Relaxed structures: Hf2InC

One point defect at a time was put into Hf2InC: C vacancy; In vacancy; C interstitial. The perfect cell has 32 atoms. Its lattice was held, and the atoms relaxed.

A neutral C interstitial in Hf2InC (P63/mmc), 32-atom cell, relaxed in PBEsol (Quantum ESPRESSO):
{"group": "P3m1", "cell": {"a": 6.581, "c": 14.708}, "sites": [["C", "1b", "1/3", "2/3", 0.3317], ["C", "1b", "1/3", "2/3", 0.5128], ["C", "1b", "1/3", "2/3", 0.9984], ["C", "3d", 0.3304, 0.1652, 0.502], ["C", "3d", 0.3328, 0.1664, 0.9989], ["Hf", "1a", 0, 0, 0.082], ["Hf", "1a", 0, 0, 0.4187], ["Hf", "1c", "2/3", "1/3", 0.5821], ["Hf", "1c", "2/3", "1/3", 0.9168], ["Hf", "3d", 0.0071, 0.5035, 0.4168], ["Hf", "3d", 0.1662, 0.3323, 0.5855], ["Hf", "3d", 0.1665, 0.3329, 0.9165], ["Hf", "3d", 0.5003, 0.0007, 0.0804], ["In", "1a", 0, 0, 0.7516], ["In", "1c", "2/3", "1/3", 0.2495], ["In", "3d", 0.1636, 0.3272, 0.2458], ["In", "3d", 0.5016, 0.0032, 0.7507]]}
